Relaxed structures: Hf3Zr3In

One point defect at a time was put into Hf3Zr3In: Hf-on-In antisite; Hf vacancy; B interstitial. The perfect cell has 28 atoms. Its lattice was held, and the atoms relaxed.

A neutral Hf-on-In antisite in Hf3Zr3In (P63/m), 28-atom cell, relaxed in r2SCAN:
{"group": "P-6", "cell": {"a": 8.43, "c": 10.279}, "sites": [["Hf", "1a", 0, 0, 0], ["Hf", "3j", 0.427, 0.1522, 0], ["Hf", "3k", 0.4276, 0.1556, 0.5], ["Hf", "6l", 0.4865, 0.3932, 0.2491], ["In", "1b", 0, 0, 0.5], ["In", "2h", "1/3", "2/3", 0.2511], ["Zr", "3j", 0.1478, 0.7155, 0], ["Zr", "3k", 0.1426, 0.7116, 0.5], ["Zr", "6l", 0.0427, 0.2358, 0.2506]]}

A neutral Hf-on-In antisite in Hf3Zr3In (P63/m), 28-atom cell, relaxed in PBEsol:
{"group": "P-6", "cell": {"a": 8.312, "c": 10.2}, "sites": [["Hf", "1a", 0, 0, 0], ["Hf", "3j", 0.4265, 0.1515, 0], ["Hf", "3k", 0.4272, 0.1545, 0.5], ["Hf", "6l", 0.4856, 0.3927, 0.2492], ["In", "1b", 0, 0, 0.5], ["In", "2h", "1/3", "2/3", 0.2513], ["Zr", "3j", 0.1482, 0.7153, 0], ["Zr", "3k", 0.1435, 0.7128, 0.5], ["Zr", "6l", 0.0433, 0.2362, 0.2503]]}

A neutral Hf vacancy in Hf3Zr3In (P63/m), 28-atom cell, relaxed in r2SCAN:
27
Lattice="8.4301 0 0 -4.215 7.3007 0 0 0 10.2789" pbc="T T T"
Zr 4.669 0.727 1.285
Zr 2.355 2.804 1.285
Zr 5.255 3.873 1.285
In 0.033 4.86 1.285
Hf 3.003 6.095 1.285
Hf -2.434 6.799 1.285
Hf 1.255 1.272 3.84
In 4.231 2.423 3.841
Zr -1.096 3.487 3.82
Hf 6.684 0.434 3.865
Zr 1.787 4.61 3.864
Hf 4.718 5.553 3.859
Zr -0.647 6.546 3.865
Zr 4.858 0.704 6.424
Hf -0.46 1.736 6.424
Zr 2.452 2.699 6.424
Zr 5.405 3.786 6.424
In -0.002 4.835 6.424
Hf 2.953 6.015 6.424
Hf -2.451 6.867 6.424
Hf 6.684 0.434 8.984
Hf 1.255 1.272 9.009
In 4.231 2.423 9.007
Zr -1.096 3.487 9.029
Zr 1.787 4.61 8.985
Hf 4.718 5.553 8.99
Zr -0.647 6.546 8.984

A neutral Hf vacancy in Hf3Zr3In (P63/m), 28-atom cell, relaxed in PBEsol:
27
Lattice="8.312 0 0 -4.156 7.1984 0 0 0 10.1999" pbc="T T T"
Zr 4.63 0.721 1.275
Zr 2.32 2.741 1.275
Zr 5.193 3.827 1.275
In 0.026 4.779 1.275
Hf 2.955 6.006 1.275
Hf -2.401 6.728 1.275
Hf 6.579 0.424 3.836
Hf 1.233 1.267 3.817
In 4.168 2.391 3.814
Zr -1.085 3.434 3.788
Zr 1.767 4.533 3.827
Hf 4.665 5.475 3.831
Zr -0.63 6.457 3.824
Zr 4.778 0.693 6.375
Hf -0.469 1.717 6.375
Zr 2.407 2.678 6.375
Zr 5.329 3.727 6.375
In 0 4.773 6.375
Hf 2.915 5.917 6.375
Hf -2.404 6.773 6.375
Hf 6.579 0.424 8.914
Hf 1.233 1.267 8.933
In 4.168 2.391 8.936
Zr 1.767 4.533 8.923
Hf 4.665 5.475 8.919
Zr -0.63 6.457 8.926
Zr -1.085 3.434 8.962

A neutral B interstitial in Hf3Zr3In (P63/m), 28-atom cell, relaxed in r2SCAN:
{"group": "P-3", "cell": {"a": 8.43, "c": 10.279}, "sites": [["B", "1a", 0, 0, 0], ["Hf", "6g", 0.0626, 0.2396, 0.375], ["Hf", "6g", 0.0673, 0.2476, 0.872], ["In", "2d", "1/3", "2/3", 0.375], ["In", "2d", "1/3", "2/3", 0.8755], ["Zr", "6g", 0.1006, 0.4852, 0.1289], ["Zr", "6g", 0.1029, 0.477, 0.6227]]}

A neutral B interstitial in Hf3Zr3In (P63/m), 28-atom cell, relaxed in PBEsol:
{"group": "P-3", "cell": {"a": 8.312, "c": 10.2}, "sites": [["B", "1a", 0, 0, 0], ["Hf", "6g", 0.0624, 0.2411, 0.3758], ["Hf", "6g", 0.0664, 0.2486, 0.8698], ["In", "2d", "1/3", "2/3", 0.3747], ["In", "2d", "1/3", "2/3", 0.8748], ["Zr", "6g", 0.1004, 0.4794, 0.6229], ["Zr", "6g", 0.1017, 0.4823, 0.1274]]}
